Relaxed structures: TiO2

The amount of Br in TiO2 was varied, by putting it in place of one O atom in cells of 48, 24 and 12 atoms. In each cell the atoms and the lattice relaxed.

Br substituting for O in TiO2 (P42/mnm), 3.12% Br, spin-polarized, relaxed in r2SCAN:
48
Lattice="4.78 4.7805 5.9457 -4.5711 4.5702 -5.9446 -4.7785 -4.7791 5.9434" pbc="T T T"
O -3.749 3.614 -4.479
O -6.004 3.131 -3.149
Ti -4.451 4.688 -3.022
O -3.082 6.055 -3.007
Ti -6.661 2.478 -1.626
Ti -2.341 2.221 -1.505
O -3.672 3.695 -1.524
Ti -2.28 6.855 -1.516
O -3.174 1.42 -0.012
O -5.944 3.19 -0.011
O -1.284 3.21 -0.007
Ti 0.015 4.546 -0.009
Ti -4.513 4.62 -0.011
O -3.148 5.99 -0.009
O -1.377 7.76 -0.009
Ti -0.115 9.018 -0.013
O -3.814 -1.015 1.451
O -0.953 0.816 1.467
O -5.474 0.885 1.518
Ti -2.339 2.222 1.473
O -3.673 3.695 1.503
O 1.099 3.873 1.52
O -0.803 5.532 1.452
Ti -2.28 6.855 1.495
Ti -6.658 2.477 1.604
O -6.103 -1.54 2.964
Ti -4.782 -0.217 2.961
O -3.157 1.409 2.961
O -1.325 3.24 2.964
Ti -0.003 4.564 2.964
Ti -4.45 4.689 2.998
O -3.082 6.056 2.988
O 1.621 6.189 2.962
O -6.004 3.132 3.128
O -3.679 -0.907 4.406
O -0.871 0.893 4.42
Ti -2.342 2.225 4.439
O -0.696 5.665 4.408
O -5.582 0.752 4.473
O -3.749 3.614 4.457
O 0.966 3.765 4.474
Br -3.377 -3.377 5.934
O -3.145 1.393 5.933
O -1.355 3.282 5.937
Ti -0.017 4.582 5.935
O -0.871 0.894 7.448
Ti -2.343 2.228 7.416
O -0.951 0.817 10.402

Br substituting for O in TiO2 (P42/mnm), 6.25% Br, spin-polarized, relaxed in r2SCAN:
{"group": "Imm2", "cell": {"a": 6.426, "b": 11.933, "c": 7.226}, "sites": [["Br", "2a", 0, 0, 0.2764], ["O", "2a", 0, 0, 0.6722], ["O", "2b", 0, 0.5, 0.3007], ["O", "2b", 0, 0.5, 0.6617], ["O", "4d", 0, 0.2462, 0.3091], ["O", "4d", 0, 0.2635, 0.6748], ["O", "8e", 0.1924, 0.1262, 0.9748], ["O", "8e", 0.1932, 0.3717, 0.02], ["Ti", "2a", 0, 0, 0.9286], ["Ti", "2b", 0, 0.5, 0.0467], ["Ti", "4d", 0, 0.1423, 0.5287], ["Ti", "4d", 0, 0.2478, 0.0537], ["Ti", "4d", 0, 0.3801, 0.501]]}

Br substituting for O in TiO2 (P42/mnm), 6.25% Br, spin-polarized, relaxed in PBEsol:
{"group": "Imm2", "cell": {"a": 6.414, "b": 11.895, "c": 7.122}, "sites": [["Br", "2a", 0, 0, 0.724], ["O", "2a", 0, 0, 0.3308], ["O", "2b", 0, 0.5, 0.3319], ["O", "2b", 0, 0.5, 0.6993], ["O", "4d", 0, 0.2459, 0.6909], ["O", "4d", 0, 0.264, 0.3189], ["O", "8e", 0.1932, 0.1263, 0.0254], ["O", "8e", 0.1936, 0.3721, 0.9816], ["Ti", "2a", 0, 0, 0.0709], ["Ti", "2b", 0, 0.5, 0.9565], ["Ti", "4d", 0, 0.1432, 0.4713], ["Ti", "4d", 0, 0.2477, 0.9514], ["Ti", "4d", 0, 0.3801, 0.4969]]}

Br substituting for O in TiO2 (P42/mnm), 12.5% Br, spin-polarized, relaxed in r2SCAN:
12
Lattice="4.9182 0.388 2.9661 0.388 4.9182 2.9661 -4.9182 -0.388 2.9661" pbc="T T T"
O -0.887 0.847 1.496
Ti 0.294 0.294 2.966
Br -3.433 1.097 2.966
O 1.656 1.656 2.966
O -1.252 3.278 2.966
Ti 0.039 4.569 2.966
Ti 2.769 2.769 4.275
O -0.887 0.847 4.436
O 1.235 4.031 4.463
Ti -2.149 2.382 4.623
O -1.211 3.319 5.932
O 1.235 4.031 7.402

Br substituting for O in TiO2 (P42/mnm), 12.5% Br, spin-polarized, relaxed in PBEsol (doubtful):
12
Lattice="4.937 0.4276 2.931 0.4276 4.937 2.931 -4.937 -0.4276 2.931" pbc="T T T"
O -0.879 0.849 1.496
Ti 0.347 0.347 2.931
Br -3.453 1.056 2.931
O 1.716 1.716 2.931
O -1.228 3.281 2.931
Ti 0.07 4.58 2.931
Ti 2.786 2.786 4.271
O -0.879 0.849 4.366
O 1.277 4.058 4.427
Ti -2.151 2.359 4.522
O -1.255 3.255 5.862
O 1.277 4.058 7.297
